Orthorhombic HfTa2CN2 from first principles

HfTa2CN2 was built from HfZr2CN2 (Immm; itself made from ZrN by substitution) by replacing Zr by Ta.

r2SCAN: meta-GGA DFT (our DFT code), gave the structure
PBEsol: plane-wave DFT (our DFT code), relaxed for itself

Computing times, on virtual CPUs of a shared AMD EPYC server
Method | k-points | One run
r2SCAN (our DFT code) | 11×11×11 | 66 s on 1 CPU
PBEsol (our DFT code) | 11×11×11 | 45 s on 1 CPU
r2SCAN+SOC (our DFT code) | 11×11×11 | 61 s on 2 CPUs
HSE06 (our DFT code) | 9×9×9 | 73 s on 6 CPUs
One run is the wall time to compute the 6-atom cell from scratch, at fixed geometry with those k-points, plus any analysis of its bands, orbitals and charges, which differs between methods.

The formation energy's elemental references include diamond-cubic C. The plasma energy is the unscreened one, from the bands' slopes on the Fermi surface, which was sampled on a fine grid of its own, and not on the k-mesh. It is not the plasmon's energy, which is shifted by transitions between bands. Among metals that have been measured, Drude fits to optical data mostly come within 10% of such values for simple and noble metals. They are up to about 40% lower for transition metals and their compounds, and lower still for strongly correlated ones. The mean over directions is a root mean square. Spin-orbit coupling can matter with Hf and Ta: in tests on metals with 5d elements, it lowered the plasma energy by 5% typically and 17% at most. The resistivity is only the part that phonons cause in a perfect, ordered crystal, by the Boltzmann equation with harmonic phonons and no thermal expansion. In tests, half of 74 compounds measured 1.1 to 2 times r2SCAN's value, or 1.2 to 2.1 times PBEsol's, in part from their defects. A quarter measured more, carbides often several times as much, and a few about a third less than was computed. Spin-orbit coupling is left out, and can matter with Hf or Ta: in tests with Ta, W, Re, Ir and Pt, leaving it out put the resistivity 4 to 36% low. The mean over directions is the inverse of the mean conductivity, and is near a polycrystal's value.

Property | Method and value
Formation energy (eV/atom) | r2SCAN gives −1.202, PBEsol gives −1.193
Volume per atom (Å³) | r2SCAN gives 11.19, PBEsol gives 10.99
Resistivity from phonons at 300 K (mean over directions), in μΩ cm | r2SCAN gives 26.0, PBEsol gives 26.1
Drude plasma energy (mean over directions), in eV | r2SCAN gives 6.40, PBEsol gives 7.13

It has no band gap in r2SCAN. It has none in HSE06 either. GAM in the program VASP disagrees on the formation energy, giving −0.408 eV/atom.

At 0 K, r2SCAN finds no imaginary vibration in a supercell of 384 atoms.

data_HfTa2CN2
_symmetry_space_group_name_H-M 'Immm'
_symmetry_Int_Tables_number 71
_cell_length_a 3.172
_cell_length_b 4.468
_cell_length_c 9.476
_cell_angle_alpha 90
_cell_angle_beta 90
_cell_angle_gamma 90
loop_
_atom_site_label
_atom_site_fract_x
_atom_site_fract_y
_atom_site_fract_z
C1 0 0 0
N1 0 0 0.3278
Ta1 0.5 0 0.1523
Hf1 0 0.5 0